Computed properties of MgFe2 (P63/mmc)

The starting structure is a calculated one from the Open Quantum Materials Database.

We optimised the atoms and lattice with plane-wave r2SCAN in our DFT code, keeping the symmetry. We then ran the hybrid HSE06 (our DFT code) on the result. For comparison we relaxed it with PBEsol (our DFT code).

Computing times, on virtual CPUs of a shared AMD EPYC server
Method | k-points | One run
r2SCAN (our DFT code) | 8×8×4 | 76 s on 2 CPUs
r2SCAN (VASP) | 8×8×4 | not given
PBEsol (our DFT code) | 8×8×4 | 72 s on 1 CPU
MGGAC (VASP) | 8×8×4 | not given
r2SCAN+rVV10 (our DFT code) | 8×8×4 | 66 s on 1 CPU
HSE06 (our DFT code) | 8×8×4 | 76 s on 16 CPUs
HSE12 (our DFT code) | 8×8×4 | 2.4 min on 16 CPUs
PBEsol+DMFT (w2dynamics) | 8×8×4 | not given
One run is the wall time to compute the 12-atom cell from scratch, at fixed geometry with those k-points, plus any analysis of its bands, orbitals and charges, which differs between methods. DMFT's k-points and times are for primitive cells, which can have fewer atoms, and one run covers its bands and all the iterations of its loop.

r2SCAN tends to overstate a metal's moments. HSE06 tends to make a metal's bands too wide and its moments too large, so a GGA is often nearer to measurement. Bulk MgFe2 was computed with parallel spins. At its relaxed geometry under PBEsol, the lower of two antiparallel starts ends within 15 meV per magnetic atom, so the true order is left open. That test may not hold for r2SCAN, which finds much larger moments.

The crystal is hexagonal (P63/mmc). Its primitive cell in POSCAR format:
MgFe2
1.0
4.9941 0 0
-2.497 4.325 0
0 0 8.0488
Mg Fe
4 8
Direct
0.3333 0.6667 0.0609
0.6667 0.3333 0.9391
0.6667 0.3333 0.5609
0.3333 0.6667 0.4391
0 0 0
0 0 0.5
0.8349 0.6697 0.25
0.1651 0.3303 0.75
0.1651 0.8349 0.75
0.8349 0.1651 0.25
0.3303 0.1651 0.25
0.6697 0.8349 0.75

Formation energy (eV/atom): r2SCAN gives 0.149, PBEsol gives 0.100
Spin moment per atom (μB): r2SCAN gives 1.65, HSE06 gives 1.75, PBEsol gives 1.09
Volume per atom (Å³): r2SCAN gives 14.49, PBEsol gives 12.95
Bulk modulus (GPa): PBEsol gives 51

It has no band gap in r2SCAN, and the states at the Fermi level are mainly Fe d. It has none in HSE06 or HSE12 either. The force field EAM disagrees on the bulk modulus, giving 126 GPa. The machine-learned potential PET-OMat-S disagrees on the bulk modulus, giving 92 GPa. Dynamical mean-field theory (PBEsol+DMFT in w2dynamics; U = 6.6 eV and J = 0.82 eV on Fe d) describes the paramagnet at 600 K. Such results depend on U and J. The paramagnet is a metal whose quasiparticles are damped, so its mass enhancement is rough. It has a mass enhancement of 4.0 and unscreened d moments of up to 1.7 μB.

At 0 K, PBEsol finds no imaginary vibration at the zone centre. In r2SCAN it is unstable against its elements.